Relaxed structures: SnSi3C

Films of SnSi3C with (010) faces were cut to different thicknesses. Each has the bulk's composition, and bare surfaces. Indices refer to the conventional cell of the ordered crystal (Imm2). The in-plane lattice was held at the bulk's, and all atoms relaxed.

SnSi3C (Imm2), relaxed in PBEsol:
{"group": "Imm2", "cell": {"a": 3.652, "b": 3.754, "c": 26.502}, "sites": [["C", "2b", 0, 0.5, 0.0895], ["C", "2b", 0, 0.5, 0.4972], ["Si", "2a", 0, 0, 0.3569], ["Si", "2a", 0, 0, 0.7514], ["Si", "2a", 0, 0, 0.9617], ["Si", "2b", 0, 0.5, 0.3053], ["Si", "2b", 0, 0.5, 0.7008], ["Si", "2b", 0, 0.5, 0.9101], ["Sn", "2a", 0, 0, 0.1344], ["Sn", "2a", 0, 0, 0.5427]]}

SnSi3C (Imm2), relaxed in r2SCAN+SOC:
{"group": "Imm2", "cell": {"a": 3.696, "b": 3.753, "c": 26.464}, "sites": [["C", "2b", 0, 0.5, 0.0896], ["C", "2b", 0, 0.5, 0.4974], ["Si", "2a", 0, 0, 0.3567], ["Si", "2a", 0, 0, 0.7513], ["Si", "2a", 0, 0, 0.9614], ["Si", "2b", 0, 0.5, 0.3046], ["Si", "2b", 0, 0.5, 0.7004], ["Si", "2b", 0, 0.5, 0.9094], ["Sn", "2a", 0, 0, 0.1357], ["Sn", "2a", 0, 0, 0.5435]]}

The (010) surface of SnSi3C (Imm2), 3.8 Å film, relaxed in r2SCAN:
20
Lattice="26.4612 0 0 0 3.698 0 0 0 14.877" pbc="T T F"
Si 7.213 0 5.557
Si 5.799 1.849 5.892
Si 16.559 1.849 6.301
Si 19.679 1.849 6.939
C 13.668 0 7.146
Si 17.701 0 7.056
Si 14.404 1.849 7.075
Sn 21.738 0 7.159
Sn 11.576 0 7.376
C 23.816 0 7.351
C 10.585 1.849 7.526
Sn 24.806 1.849 7.501
C 0.438 1.849 7.731
Sn 8.508 1.849 7.718
Si 1.173 0 7.802
Si 4.47 1.849 7.821
Si 6.448 0 7.938
Si 3.329 0 8.576
Si 19.029 0 8.986
Si 20.443 1.849 9.32

The (010) surface of SnSi3C (Imm2), 3.8 Å film, relaxed in PBEsol:
20
Lattice="26.502 0 0 0 3.6518 0 0 0 14.877" pbc="T T F"
Si 7.286 0 5.575
Si 5.796 1.826 5.774
Si 16.594 1.826 6.269
Si 19.592 1.826 6.97
Si 17.732 0 7.138
Si 14.448 1.826 7.132
C 13.714 0 7.206
Sn 21.756 0 7.294
C 23.857 0 7.344
Sn 11.612 0 7.412
C 10.606 1.826 7.533
Sn 24.863 1.826 7.465
Sn 8.505 1.826 7.583
Si 1.197 0 7.745
C 0.463 1.826 7.672
Si 4.481 1.826 7.739
Si 6.341 0 7.907
Si 3.343 0 8.608
Si 19.047 0 9.103
Si 20.537 1.826 9.302

The (010) surface of SnSi3C (Imm2), 3.8 Å film, relaxed in r2SCAN+SOC:
20
Lattice="26.4635 0 0 0 3.6965 0 0 0 14.877" pbc="T T F"
Si 7.215 0 5.558
Si 5.8 1.848 5.895
Si 16.56 1.848 6.298
Si 19.683 1.848 6.937
C 13.668 0 7.142
Si 17.701 0 7.056
Si 14.404 1.848 7.071
Sn 21.741 0 7.155
C 23.818 0 7.347
Sn 11.576 0 7.377
C 10.586 1.848 7.53
Sn 24.808 1.848 7.5
C 0.436 1.848 7.735
Sn 8.51 1.848 7.722
Si 1.172 0 7.806
Si 4.469 1.848 7.822
Si 6.451 0 7.94
Si 3.328 0 8.579
Si 19.031 0 8.982
Si 20.446 1.848 9.319

The (010) surface of SnSi3C (Imm2), 5.6 Å film, relaxed in r2SCAN:
30
Lattice="26.4612 0 0 0 3.698 0 0 0 16.754" pbc="T T F"
Si 21.192 1.849 6.002
Si 6.349 0 6.099
C 0.045 1.849 6.482
Si 0.587 0 6.553
Sn 12.011 0 6.642
Sn 22.885 0 6.637
Si 17.444 0 7.007
Si 5.21 1.849 6.983
Si 16.113 1.849 7.054
C 10.939 1.849 7.697
Si 2.059 0 8.377
Si 6.873 0 8.377
C 13.419 0 8.377
Si 19.281 0 8.377
C 24.167 0 8.377
Si 3.372 1.849 8.377
Sn 8.812 1.849 8.377
Si 14.227 1.849 8.377
Si 20.707 1.849 8.377
Sn 25.375 1.849 8.377
C 10.939 1.849 9.057
Si 17.444 0 9.748
Si 16.113 1.849 9.7
Si 5.21 1.849 9.771
Sn 12.011 0 10.112
Sn 22.885 0 10.117
Si 0.587 0 10.201
C 0.045 1.849 10.272
Si 6.349 0 10.655
Si 21.192 1.849 10.753

The (010) surface of SnSi3C (Imm2), 5.6 Å film, relaxed in PBEsol:
30
Lattice="26.502 0 0 0 3.6518 0 0 0 16.754" pbc="T T F"
Si 21.133 1.826 5.994
Si 6.392 0 6.089
C 26.463 1.826 6.478
Si 0.519 0 6.573
Sn 12.083 0 6.645
Sn 22.916 0 6.593
Si 17.544 0 6.978
Si 5.222 1.826 7.012
Si 16.182 1.826 7.059
C 11.001 1.826 7.696
Si 2.014 0 8.377
Si 6.833 0 8.377
C 13.493 0 8.377
Si 19.361 0 8.377
C 24.129 0 8.377
Si 3.352 1.826 8.377
Sn 8.855 1.826 8.377
Si 14.285 1.826 8.377
Si 20.823 1.826 8.377
Sn 25.351 1.826 8.377
C 11.001 1.826 9.058
Si 5.222 1.826 9.742
Si 16.182 1.826 9.695
Si 17.544 0 9.777
Sn 12.083 0 10.109
Si 0.519 0 10.181
Sn 22.916 0 10.161
C 26.463 1.826 10.276
Si 6.392 0 10.665
Si 21.133 1.826 10.76

The (010) surface of SnSi3C (Imm2), 5.6 Å film, relaxed in r2SCAN+SOC:
30
Lattice="26.4635 0 0 0 3.6965 0 0 0 16.754" pbc="T T F"
Si 21.194 1.848 6.002
Si 6.353 0 6.099
C 0.045 1.848 6.485
Si 0.587 0 6.555
Sn 12.011 0 6.643
Sn 22.884 0 6.638
Si 17.443 0 7.009
Si 5.213 1.848 6.983
Si 16.113 1.848 7.053
C 10.939 1.848 7.696
Si 2.062 0 8.377
Si 6.881 0 8.377
C 13.42 0 8.377
Si 19.281 0 8.377
C 24.167 0 8.377
Si 3.376 1.848 8.377
Sn 8.814 1.848 8.377
Si 14.227 1.848 8.377
Si 20.706 1.848 8.377
Sn 25.375 1.848 8.377
C 10.939 1.848 9.058
Si 17.443 0 9.745
Si 16.113 1.848 9.701
Si 5.213 1.848 9.771
Sn 12.011 0 10.111
Sn 22.884 0 10.116
Si 0.587 0 10.199
C 0.045 1.848 10.269
Si 6.353 0 10.655
Si 21.194 1.848 10.752

The (010) surface of SnSi3C (Imm2), 7.5 Å film, relaxed in r2SCAN:
40
Lattice="26.4612 0 0 0 3.698 0 0 0 18.6311" pbc="T T F"
Si 6.755 0 5.863
Si 20.92 1.849 6.157
Si 15.408 1.849 6.417
C 11.056 1.849 6.496
Si 0.87 0 6.735
Sn 12.069 0 6.782
C 0.258 1.849 6.832
Si 16.652 0 6.905
Si 5.827 1.849 6.976
Sn 22.416 0 7.093
Si 7.614 0 8.06
Sn 9.635 1.849 8.086
Si 2.602 0 8.253
Si 18.505 0 8.258
Si 19.93 1.849 8.346
Si 3.966 1.849 8.401
Sn 25.202 1.849 8.393
C 13.404 0 8.524
C 23.976 0 8.54
Si 14.315 1.849 8.516
Si 1.085 0 10.115
C 0.173 1.849 10.107
C 10.745 1.849 10.091
Sn 11.971 0 10.238
Si 17.196 0 10.23
Si 6.7 0 10.285
Si 5.275 1.849 10.373
Si 15.832 1.849 10.378
Sn 22.866 0 10.545
Si 20.845 1.849 10.571
Sn 9.186 1.849 11.538
Si 19.057 0 11.655
Si 3.422 1.849 11.726
C 13.489 0 11.799
Sn 25.3 1.849 11.849
Si 14.1 1.849 11.896
C 24.287 0 12.135
Si 2.177 0 12.214
Si 7.689 0 12.474
Si 19.986 1.849 12.768

The (010) surface of SnSi3C (Imm2), 7.5 Å film, relaxed in PBEsol:
40
Lattice="26.502 0 0 0 3.6518 0 0 0 18.6311" pbc="T T F"
Si 7.15 0 5.806
Si 20.652 1.826 6.164
Si 0.858 0 6.434
C 0.213 1.826 6.523
Si 15.096 1.826 6.698
Si 6.095 1.826 6.869
C 11.346 1.826 6.933
Sn 12.422 0 7.035
Sn 22.222 0 7.031
Si 16.39 0 7.214
Si 2.697 0 7.837
Si 7.689 0 8.115
Si 4.074 1.826 8.065
Sn 25.177 1.826 8.073
C 23.949 0 8.272
Sn 9.742 1.826 8.283
Si 18.348 0 8.448
Si 19.808 1.826 8.403
C 13.469 0 8.977
Si 14.37 1.826 9
Si 1.119 0 9.631
C 0.218 1.826 9.654
Si 6.557 0 10.228
Si 5.097 1.826 10.183
Sn 22.993 0 10.348
C 10.698 1.826 10.359
Si 20.94 1.826 10.516
Sn 11.926 0 10.558
Si 17.325 0 10.567
Si 15.948 1.826 10.794
Si 3.139 1.826 11.417
Sn 8.971 1.826 11.6
Sn 25.673 1.826 11.596
C 24.597 0 11.698
Si 19.346 0 11.762
Si 1.845 0 11.933
C 13.464 0 12.108
Si 14.109 1.826 12.197
Si 7.401 0 12.467
Si 20.401 1.826 12.825

The (010) surface of SnSi3C (Imm2), 7.5 Å film, relaxed in r2SCAN+SOC:
40
Lattice="26.4635 0 0 0 3.6965 0 0 0 18.6311" pbc="T T F"
Si 6.75 0 5.873
Si 20.931 1.848 6.153
Si 15.416 1.848 6.41
C 11.045 1.848 6.494
Si 0.872 0 6.746
Sn 12.058 0 6.78
C 0.259 1.848 6.84
Si 16.661 0 6.898
Si 5.82 1.848 6.982
Sn 22.426 0 7.091
Si 7.618 0 8.065
Sn 9.629 1.848 8.088
Si 2.601 0 8.267
Si 18.513 0 8.25
Si 19.938 1.848 8.341
Si 3.966 1.848 8.414
Sn 25.205 1.848 8.399
C 13.401 0 8.513
C 23.979 0 8.544
Si 14.313 1.848 8.503
Si 1.082 0 10.128
C 0.169 1.848 10.118
C 10.748 1.848 10.087
Sn 11.974 0 10.232
Si 17.197 0 10.217
Si 6.706 0 10.29
Si 5.282 1.848 10.381
Si 15.833 1.848 10.364
Sn 22.861 0 10.543
Si 20.85 1.848 10.566
Sn 9.195 1.848 11.54
Si 19.052 0 11.649
Si 3.429 1.848 11.733
C 13.491 0 11.791
Si 14.104 1.848 11.885
Sn 25.29 1.848 11.852
C 24.277 0 12.138
Si 2.184 0 12.221
Si 7.699 0 12.478
Si 19.982 1.848 12.758
